Crystal record: OsPd2O6 (P-31m)

OsPd2O6 was derived from FePd2O6 (P-31m) by replacing Fe by Os.

The geometry is from rVV10 (our DFT code, 420 eV cutoff) under symmetry constraints. Single-point runs followed with the hybrid HSE06 (our DFT code). Values from r2SCAN+rVV10 (our DFT code) follow a separate relaxation.

Computing times, on virtual CPUs of a shared AMD EPYC server
Method | k-points | One run
rVV10 (our DFT code) | 7×7×7 | 41 s on 1 CPU
r2SCAN+rVV10 (our DFT code) | 7×7×7 | 32 s on 1 CPU
HSE06 (our DFT code) | 7×7×7 | 51 s on 8 CPUs
HSEsol (VASP) | 4×4×4 | not given
One run is the wall time to compute the 9-atom cell from scratch, at fixed geometry with those k-points, plus any analysis of its bands, orbitals and charges, which differs between methods.

HSE06 tends to make a metal's bands too wide and its moments too large, so a GGA is often nearer to measurement. Bulk OsPd2O6 was computed with parallel spins. At its relaxed geometry under rVV10, the lower of two antiparallel starts ends about 40 meV per magnetic atom higher, and no other order was tried. The geometry comes from the rVV10 functional, which tends to make lattice constants too large, by up to about 3%. A review of the runs doubts the spin moment per atom and formation energy from PBEsol (CP2K), as the run may have ended in a false, metastable or unconverged electronic or spin state.

data_OsPd2O6
_symmetry_space_group_name_H-M 'P-31m'
_symmetry_Int_Tables_number 162
_cell_length_a 5.478
_cell_length_b 5.478
_cell_length_c 4.162
_cell_angle_alpha 90
_cell_angle_beta 90
_cell_angle_gamma 120
loop_
_atom_site_label
_atom_site_fract_x
_atom_site_fract_y
_atom_site_fract_z
O1 0 0.3213 0.2289
Os1 0 0 0
Pd1 0.3333 0.6667 0

Formation energy (eV/atom): rVV10 gives −0.615, r2SCAN+rVV10 gives −0.587
Spin moment per atom (μB): rVV10 gives 0.22, HSE06 gives 0.22, r2SCAN+rVV10 gives 0.22
Volume per atom (Å³): rVV10 gives 12.02, r2SCAN+rVV10 gives 11.46
Bulk modulus (GPa): rVV10 gives 74, r2SCAN+rVV10 gives 79

It has no band gap in rVV10, and the states at the Fermi level are mainly Os d, O p and Pd d. It has none in HSE06 either. Local-orbital PBEsol in the program CP2K disagrees on the spin moment per atom, giving 0.00 μB. VdW-DF2 in the program VASP disagrees on the volume per atom, giving 12.92 Å³. The hybrid HSE06 in the program VASP has no result, as it failed a test of convergence.

At 0 K, rVV10 finds no imaginary vibration at the zone centre.